Crystal record: Cu2MnF4 (P4122)

The starting structure is that of Li2FeF4 (P4122), with Fe replaced by Mn, and Li replaced by Cu.

Method
VASP relaxed the atoms and the lattice in PBE+U, with PBE PAW potentials (F, Mn_pv, Cu), a 520 eV cutoff, Gaussian smearing of 0.05 eV, U = 3.9 eV on Mn d and 3×3×3 k-points along the computed cell's own vectors. r2SCAN was run once at that geometry, with no U, from the same starting spins. The spins are collinear and spin–orbit coupling is left out, so no moment has an orbital part. An atom's moment is the part within a sphere round it, so the atoms' moments needn't add up to the cell's. In a test, such moments on V to Ni lay typically 0.2 to 0.4 μB from measured ordered moments. In a test, a search of spin orders like the one below ended with antiparallel spins for three in four known antiferromagnets, and with parallel ones for seven in eight ferromagnets.

Computing times, on virtual CPUs of a shared Intel Xeon server
Method | k-points | Work | Runs | Total CPU time
PBE+U (VASP) | 3×3×3 | 1 cell of 28 atoms, relaxed | 10 | 5.4 h
r2SCAN (VASP) | 3×3×3 | 1 cell of 28 atoms, fixed geometry | 1 | 78 min
A total includes any relaxation, mostly from another method's geometry, and further runs for band edges, spin states, other properties or references, whose cells and meshes can differ.

A machine-learned potential finds that the relaxed structure, once disturbed, distorts and gains about 31 meV per atom or more. The atoms moved far, or the cell changed much in shape, as it relaxed. So its bonds may not be those of the starting structure. The PBE+U formation energy is against the pure elements, each relaxed by the same method but with no U on Mn. It includes the fitted corrections of Wang et al. (2021) that the Materials Project uses: −0.462 eV for each F and −1.668 eV for each Mn. In a test on known compounds, such values lay typically 0.05 eV per atom from measured enthalpies, and over 0.18 in one case of ten. It doesn't show whether the crystal is stable against other compounds.

Structure
The crystal is tetragonal (P4122). Its 28-atom cell in fractional coordinates:
a, b, c = 6.916, 6.916, 8.846 Å; α, β, γ = 90°, 90°, 90°
F 0.0735 0.2558 0.7625
F 0.0735 0.7442 0.7375
F 0.2558 0.0735 0.9875
F 0.2558 0.9265 0.5125
F 0.2036 0.476 0.0153
F 0.2036 0.524 0.4847
F 0.476 0.2036 0.7347
F 0.476 0.7964 0.7653
F 0.524 0.2036 0.2653
F 0.524 0.7964 0.2347
F 0.7964 0.524 0.5153
F 0.7964 0.476 0.9847
F 0.7442 0.9265 0.4875
F 0.7442 0.0735 0.0125
F 0.9265 0.2558 0.2375
F 0.9265 0.7442 0.2625
Mn 0 0.245 0
Mn 0 0.755 0.5
Mn 0.245 0 0.75
Mn 0.755 0 0.25
Cu 0.3902 0.3902 0.375
Cu 0.3902 0.6098 0.125
Cu 0.2786 0.5 0.75
Cu 0.5 0.2786 0
Cu 0.5 0.7214 0.5
Cu 0.7214 0.5 0.25
Cu 0.6098 0.3902 0.625
Cu 0.6098 0.6098 0.875

Spin moments in μB, in the same order of atoms:
PBE+U: 0.00 0.00 0.00 0.00 0.01 0.01 −0.01 −0.01 −0.01 −0.01 0.01 0.01 0.00 0.00 0.00 0.00 4.66 4.66 −4.66 −4.66 0.00 0.00 0.00 0.00 0.00 0.00 0.00 0.00
r2SCAN: 0.00 0.00 0.00 0.00 0.02 0.02 −0.02 −0.02 −0.02 −0.02 0.02 0.02 0.00 0.00 0.00 0.00 4.60 4.60 −4.60 −4.60 0.00 0.00 0.00 0.00 0.00 0.00 0.00 0.00

Results
Property | Method and value
Net spin moment of the 28-atom cell | PBE+U gives 0.00 μB, r2SCAN gives 0.00 μB
Formation energy | PBE+U gives −1.887 eV/atom
Volume | PBE+U gives 15.11 Å³ per atom

In PBE+U the state given has antiparallel spins that cancel, and a gap at the computed k-points. Its spins started with sizes of 5 μB on Mn. The crystal was first relaxed from a start with parallel spins, and two other patterns of signs were then tried at that geometry. The lower lay 4 meV per atom of Mn below the first state, so it was relaxed in its turn and is the one given. The first had parallel spins, with a net moment of 20.00 μB for this cell. So small a difference leaves the true order open. The relaxation kept the symmetry of the atoms and their starting spins. Any distortions of under 0.02 Å were then averaged out.